Relaxed structures: HfSSe

Sheets with different numbers of (0001) layers were taken from layered HfSSe, stacked as in the bulk. Each sheet stands free in vacuum, and its atoms and in-plane lattice relaxed.

A sheet of HfSSe (P3m1), 3 layers, relaxed in PBE+D3(BJ) (VASP):
9
Lattice="3.6608 0 0 -1.8304 3.1703 0 0 0 27.8917" pbc="T T F"
Se 1.83 1.057 6.487
Hf 0 2.114 8.123
S 0 0 9.523
Se 1.83 1.057 12.43
Hf 0 2.114 14.061
S 0 0 15.461
Se 1.83 1.057 18.369
Hf 0 2.114 20
S 0 0 21.404
